Relaxed structures: NiRh2Al3

In NiRh2Al3, every Al atom was replaced by Ti or Ge. Each began in the structure of NiRh2Al3, and the atoms and the lattice relaxed within its symmetry.

NiRh2Ti3 (P-3m1), unstable to distortion according to a learned potential, relaxed in PBEsol (VASP):
{"group": "P-3m1", "cell": {"a": 4.297, "c": 5.275}, "sites": [["Ni", "1a", 0, 0, 0], ["Rh", "2d", "1/3", "2/3", 0.3324], ["Ti", "1b", 0, 0, 0.5], ["Ti", "2d", "1/3", "2/3", 0.8405]]}

NiRh2Ge3 (P-3m1), unstable to distortion according to a learned potential, relaxed in PBEsol (VASP):
{"group": "P-3m1", "cell": {"a": 4.224, "c": 5.267}, "sites": [["Ge", "1b", 0, 0, 0.5], ["Ge", "2d", "1/3", "2/3", 0.8486], ["Ni", "1a", 0, 0, 0], ["Rh", "2d", "1/3", "2/3", 0.3424]]}

NiRh2Ti3 (P-3m1), held on the lattice of NiRh2Al3, relaxed in r2SCAN (VASP):
{"group": "P-3m1", "cell": {"a": 4.167, "c": 5.119}, "sites": [["Ni", "1a", 0, 0, 0], ["Rh", "2d", "1/3", "2/3", 0.3326], ["Ti", "1b", 0, 0, 0.5], ["Ti", "2d", "1/3", "2/3", 0.8413]]}

NiRh2Ti3 (P-3m1), held on the lattice of NiRh2Al3, relaxed in PBEsol (VASP):
{"group": "P-3m1", "cell": {"a": 4.163, "c": 5.111}, "sites": [["Ni", "1a", 0, 0, 0], ["Rh", "2d", "1/3", "2/3", 0.333], ["Ti", "1b", 0, 0, 0.5], ["Ti", "2d", "1/3", "2/3", 0.8411]]}
